Computed properties of ScBi3Sb2S9 (P3m1)

This crystal was modelled from ScBi3Sb2Te9 (P3m1; itself made from Bi2Te3 by substitution) by replacing Te by S.

How was it computed?
We optimised the atoms and lattice with plane-wave HSE06+D3 in VASP, keeping the symmetry. For comparison we relaxed it with r2SCAN+D3(BJ) (VASP).

Computing times, on virtual CPUs of a shared Intel Xeon server
Method | k-points | One run
HSE06+D3 (VASP) | 4×4×1 | 15 min on 16 CPUs
r2SCAN+D3(BJ) (VASP) | 8×8×1 | 3.8 min on 2 CPUs
PBE0 (VASP) | 4×4×1 | 6.1 min on 16 CPUs
One run is the wall time to compute the 15-atom cell from scratch, at fixed geometry with those k-points, plus any analysis of its bands, orbitals and charges, which differs between methods. Semilocal runs correct the energies, forces and stresses of HSE06+D3 (VASP) for a coarse k-mesh, and a single run's time leaves them out.

Spin-orbit coupling is left out of the properties listed below, though the crystal holds Bi and Sb. The formation energy's elemental references include the S8 molecule. HSE06+D3 (VASP): In tests on layered crystals, this functional mostly had a layer's own lattice within 1%, but put the layers 2 to 3% too far apart. The HSE06+D3 k-mesh is coarse, which can put its gap about 0.05 eV off.

What does the calculation predict?
Property | HSE06+D3 | r2SCAN+D3(BJ)
Band gap (eV) | 1.03 | 0.68
Formation energy (eV/atom) | n/a | −0.692
Volume per atom (Å³) | 24.92 | 24.64

In HSE06+D3 the gap is direct. PBE0 typically makes a semiconductor's gap 0.5 eV too wide. The hybrid PBE0 in the program VASP disagrees on the band gap, giving 1.68 eV. VdW-DF2 in the program VASP disagrees on the volume per atom, giving 27.50 Å³.

What is known of its stability?
At 0 K, the machine-learned potential MACE-MPA-0+D3(BJ) finds no imaginary vibration in a supercell of 60 atoms.

Where are the atoms?
data_ScBi3Sb2S9
_symmetry_space_group_name_H-M 'P3m1'
_symmetry_Int_Tables_number 156
_cell_length_a 3.909
_cell_length_b 3.909
_cell_length_c 28.243
_cell_angle_alpha 90
_cell_angle_beta 90
_cell_angle_gamma 120
loop_
_atom_site_label
_atom_site_fract_x
_atom_site_fract_y
_atom_site_fract_z
Sc1 0.6667 0.3333 0.9361
Sb1 0 0 0.3949
Sb2 0.3333 0.6667 0.2687
S1 0 0 0.7868
S2 0 0 0.9935
S3 0 0 0.2192
S4 0.6667 0.3333 0.1136
S5 0.6667 0.3333 0.3314
S6 0.6667 0.3333 0.5488
S7 0.3333 0.6667 0.4441
S8 0.3333 0.6667 0.6676
S9 0.3333 0.6667 0.897
Bi1 0 0 0.601
Bi2 0.6667 0.3333 0.7351
Bi3 0.3333 0.6667 0.0622